Relaxed structures: TiNbO4

Films of TiNbO4 with (100) faces were cut to different thicknesses. Each has the bulk's composition, and bare surfaces. The in-plane lattice was held at the bulk's, and all atoms relaxed.

The (100) surface of TiNbO4 (I-4m2), 7.8 Å film, relaxed in PBE:
24
Lattice="9.7853 0 0 0 3.9248 0 0 0 18.8865" pbc="T T F"
O 2.073 1.962 6.327
O 0.346 0 6.369
O 4.263 0 6.447
O 7.938 1.962 6.568
Ti 2.348 0 6.772
Nb 0.086 1.962 6.823
Nb 4.971 0 8.148
Ti 7.264 1.962 8.272
O 6.982 0 8.416
O 5.265 1.962 8.403
O 2.792 0 8.518
O 9.49 1.962 8.617
O 4.597 0 10.27
O 7.685 1.962 10.369
O 0.373 0 10.483
O 2.089 1.962 10.471
Ti 2.372 0 10.614
Nb 0.078 1.962 10.738
Nb 4.979 0 12.064
Ti 7.241 1.962 12.114
O 3.046 0 12.318
O 9.156 1.962 12.439
O 5.238 1.962 12.518
O 6.966 0 12.56
